Crystal record: In2Ga7 (P-31m)

This crystal was built from In2Sn7 (P-31m) by replacing Sn by Ga.

Method
r2SCAN: meta-GGA DFT (VASP), gave the structure
PBEsol: plane-wave DFT (VASP), relaxed for itself

Computing times, on virtual CPUs of a shared Intel Xeon server
Method | k-points | One run
r2SCAN (VASP) | 7×7×4 | 3.2 min on 4 CPUs
PBEsol (VASP) | 7×7×4 | 3.8 min on 1 CPU
One run is the wall time to compute the 9-atom cell from scratch, at fixed geometry with those k-points, plus any analysis of its bands, orbitals and charges, which differs between methods.

The cell's proportions changed by 32% as it relaxed. The density of states is a broadened average over interpolated bands, and can be 20% or more from the value at the Fermi level itself.

Structure
data_In2Ga7
_symmetry_space_group_name_H-M 'P-31m'
_symmetry_Int_Tables_number 162
_cell_length_a 5.816
_cell_length_b 5.816
_cell_length_c 6.233
_cell_angle_alpha 90
_cell_angle_beta 90
_cell_angle_gamma 120
loop_
_atom_site_label
_atom_site_fract_x
_atom_site_fract_y
_atom_site_fract_z
In1 0.3333 0.6667 0
Ga1 0 0 0
Ga2 0 0.3222 0.3451

Properties
Method | Formation energy (eV/atom) | Volume per atom (Å³) | Density of states at E_F (states/eV per atom)
r2SCAN | 0.106 | 20.28 | 0.31
PBEsol | 0.037 | 19.88 | 0.33

It has no band gap in r2SCAN, and the states at the Fermi level are mainly Ga p and Ga s. With 9×9×5 k-points in place of 7×7×4, r2SCAN gives a density of states at E_F of 0.36 states/eV per atom. r2SCAN-L in the program VASP has no result, as it failed a test of convergence. The machine-learned potential SevenNet-0 has no result, as it relaxes the crystal to another structure.

Stability
In r2SCAN it is unstable against its elements.